Relaxed structures: Sc5AlN6

Films of Sc5AlN6 with (100) faces were cut to different thicknesses. Each has the bulk's composition, and bare surfaces. Indices refer to the conventional cell of the ordered crystal (C2/m). On the cubic axes of the simpler crystal in which Al and Sc aren't told apart, (100) is of the type {110}. The in-plane lattice was held at the bulk's, and all atoms relaxed.

The (100) surface of Sc5AlN6 (C2/m), 4.7 Å film, relaxed in PBE (VASP):
12
Lattice="4.4808 0 0 0 6.2933 0 0 0 16.1332" pbc="T T F"
Sc 0 0.041 6.585
N 2.24 0.094 6.603
Sc 0 3.117 6.585
N 2.24 3.064 6.603
N 0 1.579 8.067
Al 2.24 1.579 8.067
N 0 4.726 8.067
Sc 2.24 4.726 8.067
Sc 0 0.041 9.548
N 2.24 0.094 9.53
Sc 0 3.117 9.548
N 2.24 3.064 9.53

The (100) surface of Sc5AlN6 (C2/m), 9.4 Å film, relaxed in PBE (VASP):
24
Lattice="4.4808 0 0 0 6.2933 0 0 0 20.8422" pbc="T T F"
Sc 0 0.029 6.611
N 2.24 0.069 6.627
Sc 0 3.107 6.615
N 2.24 3.063 6.638
Al 2.24 1.561 7.89
N 0 4.717 7.941
N 0 1.569 8.002
Sc 2.24 4.715 7.955
Sc 0 0.019 9.694
N 2.24 0.032 9.651
Sc 0 3.138 9.698
N 2.24 3.14 9.673
Sc 2.24 1.571 11.148
Sc 2.24 4.746 11.144
N 0 1.558 11.191
N 0 4.744 11.169
N 2.24 0.021 12.84
Sc 0 3.169 12.887
N 2.24 3.167 12.901
Al 0 0.03 12.952
N 0 1.521 14.215
Sc 2.24 1.561 14.231
N 0 4.821 14.205
Sc 2.24 4.777 14.227

The (100) surface of Sc5AlN6 (C2/m), 14.1 Å film, relaxed in PBE (VASP):
36
Lattice="4.4808 0 0 0 6.2933 0 0 0 25.5512" pbc="T T F"
Sc 0 0.039 6.607
N 2.24 0.082 6.624
Sc 0 3.112 6.603
N 2.24 3.067 6.625
Al 2.24 1.573 7.923
N 0 1.58 8.012
N 0 4.719 7.953
Sc 2.24 4.72 7.958
N 2.24 0.042 9.617
N 2.24 3.124 9.63
Sc 0 0.022 9.667
Sc 0 3.135 9.666
N 0 1.535 11.24
Sc 2.24 1.567 11.198
Sc 2.24 4.746 11.188
N 0 4.771 11.225
Al 0 0.011 12.776
N 2.24 0.011 12.776
Sc 0 3.158 12.776
N 2.24 3.158 12.776
N 0 1.545 14.326
N 0 4.781 14.311
Sc 2.24 1.57 14.364
Sc 2.24 4.749 14.353
Sc 0 0.001 15.884
Sc 0 3.181 15.885
N 2.24 3.192 15.921
N 2.24 6.274 15.934
N 0 4.736 17.539
N 0 1.598 17.598
Sc 2.24 1.596 17.593
Al 2.24 4.743 17.628
Sc 0 3.204 18.948
N 2.24 3.249 18.927
N 2.24 6.234 18.927
Sc 0 6.278 18.945
